Relaxed structures: Y5Ge3C

The amount of Sn in Y5Ge3C was varied, by putting it in place of one Ge atom in cells of 36 and 18 atoms. In each cell the atoms and the lattice relaxed.

Y5Ge3C (P63/mcm), relaxed in r2SCAN (our DFT code):
{"group": "P6_3/mcm", "cell": {"a": 8.486, "c": 6.509}, "sites": [["C", "2b", 0, 0, 0], ["Ge", "6g", 0, 0.4099, 0.75], ["Y", "4d", "1/3", "2/3", 0], ["Y", "6g", 0, 0.2206, 0.25]]}

Y5Ge3C (P63/mcm), relaxed in PBEsol (our DFT code):
{"group": "P6_3/mcm", "cell": {"a": 8.433, "c": 6.359}, "sites": [["C", "2b", 0, 0, 0], ["Ge", "6g", 0, 0.4085, 0.75], ["Y", "4d", "1/3", "2/3", 0], ["Y", "6g", 0, 0.2223, 0.25]]}

Y5Ge3C (P63/mcm), relaxed in r2SCAN+D3(BJ)-ATM (our DFT code):
{"group": "P6_3/mcm", "cell": {"a": 8.459, "c": 6.477}, "sites": [["C", "2b", 0, 0, 0], ["Ge", "6g", 0, 0.4096, 0.75], ["Y", "4d", "1/3", "2/3", 0], ["Y", "6g", 0, 0.2211, 0.25]]}

Y5Ge3C (P63/mcm), relaxed in HSE06 (our DFT code):
{"group": "P6_3/mcm", "cell": {"a": 8.487, "c": 6.495}, "sites": [["C", "2b", 0, 0, 0], ["Ge", "6g", 0, 0.4111, 0.75], ["Y", "4d", "1/3", "2/3", 0], ["Y", "6g", 0, 0.2195, 0.25]]}

Y5Ge3C (P63/mcm), relaxed in LDA (CP2K):
{"group": "P6_3/mcm", "cell": {"a": 8.359, "c": 6.285}, "sites": [["C", "2b", 0, 0, 0], ["Ge", "6g", 0, 0.4082, 0.75], ["Y", "4d", "1/3", "2/3", 0], ["Y", "6g", 0, 0.2226, 0.25]]}

Sn substituting for Ge in Y5Ge3C (P63/mcm), 8.33% Sn, relaxed in r2SCAN (our DFT code):
{"group": "Amm2", "cell": {"a": 13.045, "b": 14.845, "c": 8.473}, "sites": [["C", "4c", 0.1251, 0, 0.009], ["C", "4c", 0.3746, 0, 0.9912], ["Ge", "2a", 0, 0, 0.5943], ["Ge", "4c", 0.2675, 0, 0.4162], ["Ge", "4d", 0, 0.2059, 0.2078], ["Ge", "4e", 0.5, 0.203, 0.2024], ["Ge", "8f", 0.2442, 0.2037, 0.7953], ["Sn", "2b", 0.5, 0, 0.5756], ["Y", "2a", 0, 0, 0.2193], ["Y", "2b", 0.5, 0, 0.2133], ["Y", "4c", 0.2461, 0, 0.7811], ["Y", "4d", 0, 0.1114, 0.8926], ["Y", "4e", 0.5, 0.1112, 0.892], ["Y", "8f", 0.1247, 0.1651, 0.5025], ["Y", "8f", 0.2503, 0.1101, 0.1104], ["Y", "8f", 0.3737, 0.1776, 0.4951]]}

Sn substituting for Ge in Y5Ge3C (P63/mcm), 8.33% Sn, relaxed in PBEsol (our DFT code):
{"group": "Amm2", "cell": {"a": 12.754, "b": 14.723, "c": 8.43}, "sites": [["C", "4c", 0.1249, 0, 0.0079], ["C", "4c", 0.3746, 0, 0.9918], ["Ge", "2a", 0, 0, 0.5967], ["Ge", "4c", 0.2671, 0, 0.4134], ["Ge", "4d", 0, 0.206, 0.2067], ["Ge", "4e", 0.5, 0.2024, 0.2034], ["Ge", "8f", 0.2429, 0.2034, 0.7953], ["Sn", "2b", 0.5, 0, 0.5789], ["Y", "2a", 0, 0, 0.2206], ["Y", "2b", 0.5, 0, 0.2153], ["Y", "4c", 0.2464, 0, 0.7796], ["Y", "4d", 0, 0.1122, 0.8912], ["Y", "4e", 0.5, 0.1121, 0.8921], ["Y", "8f", 0.1248, 0.1636, 0.5012], ["Y", "8f", 0.25, 0.1109, 0.1112], ["Y", "8f", 0.3734, 0.1775, 0.4964]]}

Sn substituting for Ge in Y5Ge3C (P63/mcm), 8.33% Sn, relaxed in r2SCAN+D3(BJ)-ATM (our DFT code):
{"group": "Amm2", "cell": {"a": 12.985, "b": 14.798, "c": 8.446}, "sites": [["C", "4c", 0.1251, 0, 0.009], ["C", "4c", 0.3747, 0, 0.9912], ["Ge", "2a", 0, 0, 0.5944], ["Ge", "4c", 0.2676, 0, 0.416], ["Ge", "4d", 0, 0.2058, 0.2075], ["Ge", "4e", 0.5, 0.2028, 0.2025], ["Ge", "8f", 0.244, 0.2037, 0.7953], ["Sn", "2b", 0.5, 0, 0.5759], ["Y", "2a", 0, 0, 0.2197], ["Y", "2b", 0.5, 0, 0.2135], ["Y", "4c", 0.2461, 0, 0.7809], ["Y", "4d", 0, 0.1116, 0.8924], ["Y", "4e", 0.5, 0.1115, 0.8917], ["Y", "8f", 0.1248, 0.1649, 0.5022], ["Y", "8f", 0.2503, 0.1103, 0.1106], ["Y", "8f", 0.3736, 0.1777, 0.4954]]}

Sn substituting for Ge in Y5Ge3C (P63/mcm), 8.33% Sn, relaxed in HSE06 (our DFT code):
{"group": "Amm2", "cell": {"a": 13.01, "b": 14.865, "c": 8.465}, "sites": [["C", "4c", 0.1252, 0, 0.0088], ["C", "4c", 0.3748, 0, 0.9912], ["Ge", "2a", 0, 0, 0.5922], ["Ge", "4c", 0.2695, 0, 0.4186], ["Ge", "4d", 0, 0.206, 0.208], ["Ge", "4e", 0.5, 0.2029, 0.2029], ["Ge", "8f", 0.2444, 0.2039, 0.795], ["Sn", "2b", 0.5, 0, 0.5735], ["Y", "2a", 0, 0, 0.2178], ["Y", "2b", 0.5, 0, 0.2113], ["Y", "4c", 0.246, 0, 0.7826], ["Y", "4d", 0, 0.1111, 0.893], ["Y", "4e", 0.5, 0.111, 0.8922], ["Y", "8f", 0.1248, 0.1657, 0.5025], ["Y", "8f", 0.2502, 0.1098, 0.1097], ["Y", "8f", 0.3739, 0.1782, 0.4953]]}

Sn substituting for Ge in Y5Ge3C (P63/mcm), 16.7% Sn, relaxed in r2SCAN (our DFT code):
18
Lattice="0 0 6.52 8.4786 0 0 -4.2393 7.5036 0" pbc="T T T"
Y 1.801 0 1.63
Sn 4.928 0 1.63
Y -0.894 1.686 1.63
Ge 1.731 3.048 1.63
Ge -2.508 4.456 1.63
Y 3.345 5.818 1.63
C 0.003 0 3.263
Y 4.224 2.636 3.273
Y -0.015 4.868 3.273
Ge 3.559 0 4.89
Y 6.642 0 4.89
Y 0.934 1.65 4.89
Ge 6.749 3.03 4.89
Ge 2.509 4.473 4.89
Y -3.305 5.854 4.89
C 0.003 0 6.517
Y 4.224 2.636 6.507
Y -0.015 4.868 6.507

Sn substituting for Ge in Y5Ge3C (P63/mcm), 16.7% Sn, relaxed in PBEsol (our DFT code):
18
Lattice="0 0 6.378 8.4418 0 0 -4.2209 7.4286 0" pbc="T T T"
Y 1.816 0 1.594
Sn 4.935 0 1.594
Y -0.895 1.679 1.594
Ge 1.724 3.017 1.594
Ge -2.497 4.412 1.594
Y 3.325 5.749 1.594
C 0.001 0 3.191
Y 4.203 2.59 3.203
Y -0.017 4.839 3.203
Ge 3.517 0 4.783
Y 6.598 0 4.783
Y 0.939 1.645 4.783
Ge 6.717 2.995 4.783
Ge 2.496 4.434 4.783
Y -3.281 5.784 4.783
C 0.001 0 6.376
Y 4.203 2.59 6.364
Y -0.017 4.839 6.364

Sn substituting for Ge in Y5Ge3C (P63/mcm), 16.7% Sn, relaxed in r2SCAN+D3(BJ)-ATM (our DFT code):
18
Lattice="0 0 6.4898 8.4538 0 0 -4.2269 7.4757 0" pbc="T T T"
Y 1.8 0 1.622
Sn 4.92 0 1.622
Y -0.893 1.684 1.622
Ge 1.726 3.037 1.622
Ge -2.501 4.438 1.622
Y 3.334 5.792 1.622
C 0.002 0 3.247
Y 4.211 2.622 3.258
Y -0.016 4.854 3.258
Ge 3.544 0 4.867
Y 6.619 0 4.867
Y 0.934 1.647 4.867
Ge 6.728 3.019 4.867
Ge 2.501 4.457 4.867
Y -3.293 5.828 4.867
C 0.002 0 6.487
Y 4.211 2.622 6.477
Y -0.016 4.854 6.477

Sn substituting for Ge in Y5Ge3C (P63/mcm), 16.7% Sn, relaxed in HSE06 (our DFT code):
18
Lattice="0 0 6.5012 8.4714 0 0 -4.2357 7.5169 0" pbc="T T T"
Y 1.781 0 1.625
Sn 4.892 0 1.625
Y -0.893 1.685 1.625
Ge 1.731 3.051 1.625
Ge -2.505 4.466 1.625
Y 3.343 5.832 1.625
C 0.002 0 3.253
Y 4.222 2.654 3.262
Y -0.013 4.863 3.262
Ge 3.595 0 4.876
Y 6.653 0 4.876
Y 0.928 1.65 4.876
Ge 6.741 3.036 4.876
Ge 2.506 4.481 4.876
Y 5.163 5.867 4.876
C 0.002 0 6.498
Y 4.222 2.654 6.49
Y -0.013 4.863 6.49

Sn substituting for Ge in Y5Ge3C (P63/mcm), 16.7% Sn, relaxed in LDA (CP2K):
18
Lattice="0 0 6.2985 8.3827 0 0 -4.1913 7.3483 0" pbc="T T T"
Y 1.816 0 1.575
Sn 4.917 0 1.575
Y -0.893 1.658 1.575
Ge 1.711 2.985 1.575
Ge -2.48 4.364 1.575
Y 3.298 5.69 1.575
C 0.002 0 3.151
Y 4.174 2.549 3.164
Y -0.018 4.799 3.164
Ge 3.472 0 4.724
Y 6.542 0 4.724
Y 0.937 1.627 4.724
Ge 6.671 2.962 4.724
Ge 2.479 4.386 4.724
Y -3.254 5.722 4.724
C 0.002 0 6.296
Y 4.174 2.549 6.284
Y -0.018 4.799 6.284
